Relaxed structures: Sc2InAlO6

In Sc2InAlO6, a fraction x of the In atoms was replaced by Ga. Every composition used one cell of 20 atoms with 2 of these sites, and the atoms and the lattice relaxed.

Sc2InAlO6 (R3), relaxed in PBE (VASP):
{"group": "R3", "cell": {"a": 5.277, "c": 28.345}, "sites": [["Al", "3a", 0, 0, 0.1743], ["Al", "3a", 0, 0, 0.6744], ["In", "3a", 0, 0, 0.429], ["In", "3a", 0, 0, 0.5681], ["O", "9b", 0.0015, 0.3643, 0.0402], ["O", "9b", 0.0047, 0.3812, 0.5407], ["O", "9b", 0.0126, 0.7143, 0.6285], ["O", "9b", 0.0515, 0.6688, 0.7943], ["Sc", "3a", 0, 0, 0.0692], ["Sc", "3a", 0, 0, 0.3227], ["Sc", "3a", 0, 0, 0.8223], ["Sc", "3a", 0, 0, 0.9288]]}

Sc2GaAlO6 (R3), relaxed in PBE (VASP):
{"group": "R3", "cell": {"a": 5.163, "c": 27.64}, "sites": [["Al", "3a", 0, 0, 0.3253], ["Al", "3a", 0, 0, 0.8243], ["Ga", "3a", 0, 0, 0.43], ["Ga", "3a", 0, 0, 0.5711], ["O", "9b", 0.0212, 0.3383, 0.7924], ["O", "9b", 0.044, 0.3406, 0.2908], ["O", "9b", 0.0526, 0.69, 0.5398], ["O", "9b", 0.0532, 0.6788, 0.0395], ["Sc", "3a", 0, 0, 0.0731], ["Sc", "3a", 0, 0, 0.1808], ["Sc", "3a", 0, 0, 0.6771], ["Sc", "3a", 0, 0, 0.9306]]}
